Relaxed structures: ZnCl2

Films of ZnCl2 with (100) faces were cut to different thicknesses. Each has the bulk's composition, and bare surfaces. The in-plane lattice was held at the bulk's, and all atoms relaxed.

ZnCl2 (Pna21), relaxed in PBEsol (GPAW):
{"group": "Pna2_1", "cell": {"a": 6.367, "b": 7.711, "c": 6.083}, "sites": [["Cl", "4a", 0.0701, 0.1219, 0.0017], ["Cl", "4a", 0.0853, 0.6329, 0.9965], ["Zn", "4a", 0.0786, 0.1249, 0.3747]]}

The (100) surface of ZnCl2 (Pna21), 6.4 Å film, relaxed in PBEsol (GPAW):
12
Lattice="7.7114 0 0 0 6.0817 0 0 0 17.2971" pbc="T T F"
Cl 2.971 2.811 6.664
Cl 4.738 5.853 6.662
Cl 0.777 0.253 7.434
Cl 6.935 3.294 7.429
Zn 2.983 0.75 7.627
Zn 4.73 3.79 7.621
Zn 0.874 0.749 9.676
Zn 6.839 3.79 9.67
Cl 3.079 0.253 9.869
Cl 4.633 3.294 9.863
Cl 0.882 2.812 10.635
Cl 6.826 5.852 10.633

The (100) surface of ZnCl2 (Pna21), 9.6 Å film, relaxed in PBEsol (GPAW):
18
Lattice="7.7114 0 0 0 6.0817 0 0 0 20.4873" pbc="T T F"
Cl 3.277 3.009 6.248
Cl 7.197 3.059 6.392
Cl 5.235 6.049 6.932
Zn 3.308 0.986 7.104
Zn 5.308 3.733 7.121
Cl 1.498 6.052 7.803
Cl 4.834 3.148 9.333
Zn 1.064 0.687 9.947
Cl 0.974 2.963 9.98
Zn 6.647 3.728 10.54
Cl 6.737 6.004 10.507
Cl 2.877 0.107 11.154
Cl 6.213 3.012 12.685
Zn 2.403 0.692 13.367
Zn 4.403 4.027 13.383
Cl 2.476 3.008 13.555
Cl 0.514 0.019 14.095
Cl 4.434 6.05 14.239

The (100) surface of ZnCl2 (Pna21), 12.8 Å film, relaxed in PBEsol (GPAW):
24
Lattice="7.7114 0 0 0 6.0817 0 0 0 23.6775" pbc="T T F"
Cl 3.039 3.012 6.336
Cl 6.934 3.041 6.343
Cl 4.993 6.03 6.986
Zn 3.055 0.944 7.072
Zn 5.091 3.706 7.189
Cl 1.191 6.049 7.677
Cl 4.691 3.16 9.415
Zn 0.803 0.765 9.797
Cl 0.804 3.023 9.791
Cl 6.547 6.062 10.538
Zn 6.523 3.779 10.563
Cl 2.597 0.01 10.96
Cl 6.453 3.051 12.717
Zn 2.668 0.738 13.115
Cl 2.691 3.021 13.14
Zn 4.659 3.806 13.88
Cl 4.66 6.064 13.887
Cl 0.835 0.119 14.263
Cl 5.046 3.008 16.001
Zn 1.235 0.665 16.489
Zn 6.911 3.985 16.605
Cl 1.137 2.989 16.691
Cl 3.079 0 17.334
Cl 6.895 6.053 17.341
